Computed properties of LiClF2 (C2/m)

LiClF2 was built from CsClF2 (C2/m) by replacing Cs by Li.

Our DFT code relaxed the cell in PBEsol, with our DFT code's soft PAW datasets, plane waves to 420 eV, Gaussian smearing of 0.02 eV. That geometry also served for the hybrid HSE06 (VASP). A copy was also relaxed with the machine-learned potential PET-MAD-S 1.6+D3(BJ).

Computing times, on virtual CPUs of a shared AMD EPYC server
Method | k-points | One run
PBEsol (our DFT code) | 9×9×7 | 16 s on 1 CPU
r2SCAN (our DFT code) | 9×9×7 | 14 s on 1 CPU
r2SCAN0 (our DFT code) | 5×5×4 | 25 s on 1 CPU
HSE06 (VASP) | 5×5×4 | not given
RPA@r2SCAN (VASP) | n/a | not given
HSE06+BSE (VASP) | 9×9×7 | not given
PET-MAD-S 1.6+D3(BJ) | n/a | under 1 s on 1 CPU
One run is the wall time to compute the 4-atom cell from scratch, at fixed geometry with those k-points, plus any analysis of its bands, orbitals and charges, which differs between methods. The time of a method with +BSE in its name includes its semilocal bands and screening, but not the run whose gap it borrows. The RPA's time for a cell covers about twenty starts of its program, on the primitive cell and several k-meshes, which count as one run.

The cell's proportions changed by 52% as it relaxed.

The crystal is monoclinic (C2/m). Its primitive cell in POSCAR format:
LiClF2
1.0
2.8207 -1.6573 0.504
2.8207 1.6573 0.504
-0.0069 0 5.5795
F Cl Li
2 1 1
Direct
0.3598 0.3598 0.8317
0.6402 0.6402 0.1683
0.5 0.5 0.5
0 0 0

Property | Method and value
Band gap (eV) | PBEsol gives 1.81, HSE06 gives 3.72
Formation energy (eV/atom) | PBEsol gives −1.658, PET-MAD-S 1.6+D3(BJ) gives −1.757
Volume per atom (Å³) | PBEsol gives 13.04, PET-MAD-S 1.6+D3(BJ) gives 12.67
Mean static permittivity | PBEsol gives 19.5

In PBEsol the gap is indirect; the valence edge is mainly Cl p; the conduction edge is mainly Cl p and F p. r2SCAN in our DFT code disagrees on the mean static permittivity, giving 26.0. r2SCAN0 typically makes a semiconductor's gap 0.7 eV too wide. The hybrid r2SCAN0 in our DFT code disagrees on the band gap, giving 4.71 eV. LDA in the program GPAW has no result, as its relaxation didn't settle in 14 steps. Local-orbital optB88-vdW in the program CP2K has no result, as its relaxation didn't settle in 14 steps. Excitons were added by the Bethe-Salpeter equation (HSE06+BSE, in VASP), on r2SCAN bands moved rigidly to the gap of HSE06. In tests, such excitons' binding energies lay 10 to 90% above those of published calculations. The ions are held still. In a polar crystal their screening weakens the real binding, at times severalfold if it is well under 1 eV. In HSE06+BSE, the lowest direct exciton's binding energy is 2.88 eV. The binding energy counts from the smallest direct gap, and that exciton is dark or weak. The cohesive energies that follow leave out zero-point motion and spin-orbit coupling. Auxiliary-field quantum Monte Carlo (AFQMC, in our DFT code with VASP) gives a cohesive energy of 2.87 ± 0.05 eV/atom at the PBEsol geometry, while PBEsol gives 3.15, r2SCAN gives 2.87, Hartree-Fock gives 1.47 and the RPA on Hartree-Fock's orbitals gives 2.53.

At 0 K, PBEsol finds almost no stiffness against one strain. The RPA's numerical error is about 5 meV per atom in a crystal with a clear gap and 15 in one without, or at times three times that, so it doesn't resolve smaller differences. In RPA@r2SCAN (VASP), at the PBEsol geometry and so with some strain energy, this crystal's formation energy from the elements is −1.671 eV/atom.